Relaxed structures: ZrC

In ZrC, one C atom in 16 was replaced by B or N. All runs used one cell of 32 atoms, in which the atoms and the lattice relaxed.

B substituting for C in ZrC (P63/mmc), 1 in 16, relaxed in PBEsol (VASP):
{"group": "P-6m2", "cell": {"a": 7.746, "c": 9.361}, "sites": [["B", "1a", 0, 0, 0], ["C", "1b", 0, 0, 0.5], ["C", "2i", "2/3", "1/3", 0.2494], ["C", "3j", 0.0007, 0.5004, 0], ["C", "3k", 0.5002, 0.0003, 0.5], ["C", "6n", 0.1671, 0.3341, 0.2504], ["Zr", "1e", "2/3", "1/3", 0], ["Zr", "1f", "2/3", "1/3", 0.5], ["Zr", "2g", 0, 0, 0.2543], ["Zr", "3j", 0.1705, 0.341, 0], ["Zr", "3k", 0.1675, 0.3351, 0.5], ["Zr", "6n", 0.5001, 0.0003, 0.2506]]}

N substituting for C in ZrC (P63/mmc), 1 in 16, relaxed in PBEsol (VASP):
{"group": "P-6m2", "cell": {"a": 7.704, "c": 9.329}, "sites": [["C", "1b", 0, 0, 0.5], ["C", "2i", "2/3", "1/3", 0.25], ["C", "3j", 0.0012, 0.5006, 0], ["C", "3k", 0.0004, 0.5002, 0.5], ["C", "6n", 0.1659, 0.3317, 0.2493], ["N", "1a", 0, 0, 0], ["Zr", "1e", "2/3", "1/3", 0], ["Zr", "1f", "2/3", "1/3", 0.5], ["Zr", "2g", 0, 0, 0.2506], ["Zr", "3j", 0.1654, 0.3308, 0], ["Zr", "3k", 0.1667, 0.3334, 0.5], ["Zr", "6n", 0.5, 0.0001, 0.2498]]}
